Relaxed structures: PbBi2SnO6

One point defect at a time was put into PbBi2SnO6: Sn-on-Pb antisite; Sn-on-Bi antisite. The perfect cell has 40 atoms. Its lattice was held, and the atoms relaxed.

PbBi2SnO6 (R-3), relaxed in r2SCAN (VASP):
{"group": "R-3", "cell": {"a": 6.283, "c": 14.362}, "sites": [["Bi", "6c", 0, 0, 0.2114], ["O", "18f", 0.0203, 0.2587, 0.096], ["Pb", "3b", 0, 0, 0.5], ["Sn", "3a", 0, 0, 0]]}

PbBi2SnO6 (R-3), relaxed in OFR2 (VASP):
{"group": "R-3", "cell": {"a": 6.249, "c": 14.354}, "sites": [["Bi", "6c", 0, 0, 0.2121], ["O", "18f", 0.0199, 0.2605, 0.096], ["Pb", "3b", 0, 0, 0.5], ["Sn", "3a", 0, 0, 0]]}

PbBi2SnO6 (R-3), relaxed in AM05 (SIESTA):
{"group": "R-3", "cell": {"a": 6.271, "c": 14.651}, "sites": [["Bi", "6c", 0, 0, 0.2118], ["O", "18f", 0.0202, 0.263, 0.0955], ["Pb", "3b", 0, 0, 0.5], ["Sn", "3a", 0, 0, 0]]}

A neutral Sn-on-Pb antisite in PbBi2SnO6 (R-3), 40-atom cell, relaxed in r2SCAN (VASP):
{"group": "R-3", "cell": {"a": 12.566, "c": 14.362}, "sites": [["Bi", "6c", 0, 0, 0.2109], ["Bi", "18f", 0.0017, 0.5007, 0.2116], ["O", "18f", 0.0096, 0.3801, 0.9043], ["O", "18f", 0.0099, 0.8806, 0.9039], ["O", "18f", 0.038, 0.8221, 0.2368], ["O", "18f", 0.0482, 0.2012, 0.4297], ["Pb", "9d", 0, 0.5, 0.5], ["Sn", "3a", 0, 0, 0], ["Sn", "3b", 0, 0, 0.5], ["Sn", "9e", 0, 0.5, 0]]}

A neutral Sn-on-Pb antisite in PbBi2SnO6 (R-3), 40-atom cell, relaxed in PBEsol (VASP):
{"group": "R-3", "cell": {"a": 12.484, "c": 14.435}, "sites": [["Bi", "6c", 0, 0, 0.2109], ["Bi", "18f", 0.0018, 0.5009, 0.2115], ["O", "18f", 0.0092, 0.3785, 0.9047], ["O", "18f", 0.0093, 0.879, 0.9043], ["O", "18f", 0.0369, 0.8226, 0.2372], ["O", "18f", 0.0469, 0.1999, 0.4292], ["Pb", "9d", 0, 0.5, 0.5], ["Sn", "3a", 0, 0, 0], ["Sn", "3b", 0, 0, 0.5], ["Sn", "9e", 0, 0.5, 0]]}

A neutral Sn-on-Pb antisite in PbBi2SnO6 (R-3), 40-atom cell, relaxed in OFR2 (VASP):
{"group": "R-3", "cell": {"a": 12.498, "c": 14.354}, "sites": [["Bi", "6c", 0, 0, 0.2116], ["Bi", "18f", 0.0018, 0.5008, 0.2123], ["O", "18f", 0.0095, 0.379, 0.9042], ["O", "18f", 0.0095, 0.8794, 0.9039], ["O", "18f", 0.0371, 0.8223, 0.2367], ["O", "18f", 0.0473, 0.2002, 0.4297], ["Pb", "9d", 0, 0.5, 0.5], ["Sn", "3a", 0, 0, 0], ["Sn", "3b", 0, 0, 0.5], ["Sn", "9e", 0, 0.5, 0]]}

A neutral Sn-on-Pb antisite in PbBi2SnO6 (R-3), 40-atom cell, relaxed in AM05 (SIESTA):
{"group": "R-3", "cell": {"a": 12.542, "c": 14.651}, "sites": [["Bi", "6c", 0, 0, 0.2115], ["Bi", "18f", 0.0018, 0.5011, 0.212], ["O", "18f", 0.0095, 0.8782, 0.9044], ["O", "18f", 0.0097, 0.378, 0.9046], ["O", "18f", 0.0358, 0.8223, 0.2373], ["O", "18f", 0.0462, 0.1988, 0.4291], ["Pb", "9d", 0, 0.5, 0.5], ["Sn", "3a", 0, 0, 0], ["Sn", "3b", 0, 0, 0.5], ["Sn", "9e", 0, 0.5, 0]]}

A neutral Sn-on-Bi antisite in PbBi2SnO6 (R-3), 40-atom cell, relaxed in r2SCAN (VASP):
{"group": "R3", "cell": {"a": 12.566, "c": 14.362}, "sites": [["Bi", "3a", 0, 0, 0.7938], ["Bi", "9b", 0.1607, 0.3408, 0.5425], ["Bi", "9b", 0.1637, 0.7998, 0.0817], ["O", "9b", 0.0023, 0.8538, 0.2777], ["O", "9b", 0.0053, 0.6079, 0.0851], ["O", "9b", 0.014, 0.1302, 0.1054], ["O", "9b", 0.0242, 0.1801, 0.4341], ["O", "9b", 0.0389, 0.357, 0.9272], ["O", "9b", 0.1296, 0.1186, 0.9062], ["O", "9b", 0.1367, 0.4366, 0.4254], ["O", "9b", 0.163, 0.7475, 0.2253], ["Pb", "3a", 0, 0, 0.5211], ["Pb", "9b", 0.1709, 0.3556, 0.8197], ["Sn", "3a", 0, 0, 0.0072], ["Sn", "3a", 0, 0, 0.2152], ["Sn", "9b", 0.0305, 0.4983, 0.9906]]}

A neutral Sn-on-Bi antisite in PbBi2SnO6 (R-3), 40-atom cell, relaxed in PBEsol (VASP) (doubtful: this method may have relaxed the cell to another structure than the given one):
{"group": "R3", "cell": {"a": 12.484, "c": 14.435}, "sites": [["Bi", "3a", 0, 0, 0.7849], ["Bi", "9b", 0.1696, 0.8296, 0.5444], ["Bi", "9b", 0.1724, 0.3476, 0.1139], ["O", "9b", 0.0011, 0.8751, 0.8988], ["O", "9b", 0.0116, 0.624, 0.0917], ["O", "9b", 0.0137, 0.8543, 0.2562], ["O", "9b", 0.0232, 0.3077, 0.2372], ["O", "9b", 0.0286, 0.1794, 0.4362], ["O", "9b", 0.1295, 0.0114, 0.0929], ["O", "9b", 0.1443, 0.4368, 0.425], ["O", "9b", 0.1581, 0.7256, 0.2404], ["Pb", "3a", 0, 0, 0.5267], ["Pb", "9b", 0.1719, 0.3473, 0.8285], ["Sn", "3a", 0, 0, 0.2014], ["Sn", "3a", 0, 0, 0.9969], ["Sn", "9b", 0.0292, 0.5083, 0.9981]]}

A neutral Sn-on-Bi antisite in PbBi2SnO6 (R-3), 40-atom cell, relaxed in OFR2 (VASP):
{"group": "R3", "cell": {"a": 12.498, "c": 14.354}, "sites": [["Bi", "3a", 0, 0, 0.7935], ["Bi", "9b", 0.1649, 0.3408, 0.5421], ["Bi", "9b", 0.1656, 0.8008, 0.0785], ["O", "9b", 0.021, 0.1345, 0.1071], ["O", "9b", 0.0286, 0.1824, 0.4349], ["O", "9b", 0.0367, 0.3548, 0.9293], ["O", "9b", 0.0575, 0.724, 0.417], ["O", "9b", 0.1281, 0.1236, 0.9062], ["O", "9b", 0.1404, 0.4401, 0.4257], ["O", "9b", 0.1502, 0.1487, 0.2803], ["O", "9b", 0.1626, 0.744, 0.2233], ["Pb", "3a", 0, 0, 0.5217], ["Pb", "9b", 0.1683, 0.355, 0.8192], ["Sn", "3a", 0, 0, 0.0078], ["Sn", "3a", 0, 0, 0.217], ["Sn", "9b", 0.0272, 0.4982, 0.9899]]}

A neutral Sn-on-Bi antisite in PbBi2SnO6 (R-3), 40-atom cell, relaxed in AM05 (SIESTA):
{"group": "R3", "cell": {"a": 12.542, "c": 14.651}, "sites": [["Bi", "3a", 0, 0, 0.7938], ["Bi", "9b", 0.1692, 0.8285, 0.54], ["Bi", "9b", 0.1715, 0.8061, 0.0745], ["O", "9b", 0.0075, 0.8755, 0.9059], ["O", "9b", 0.0289, 0.1391, 0.1079], ["O", "9b", 0.0342, 0.3531, 0.9362], ["O", "9b", 0.0379, 0.1871, 0.4348], ["O", "9b", 0.0527, 0.7116, 0.4148], ["O", "9b", 0.1477, 0.4457, 0.4259], ["O", "9b", 0.1583, 0.1517, 0.2811], ["O", "9b", 0.1648, 0.7379, 0.2214], ["Pb", "3a", 0, 0, 0.5207], ["Pb", "9b", 0.1669, 0.3537, 0.8217], ["Sn", "3a", 0, 0, 0.0078], ["Sn", "3a", 0, 0, 0.2178], ["Sn", "9b", 0.0207, 0.4996, 0.9892]]}
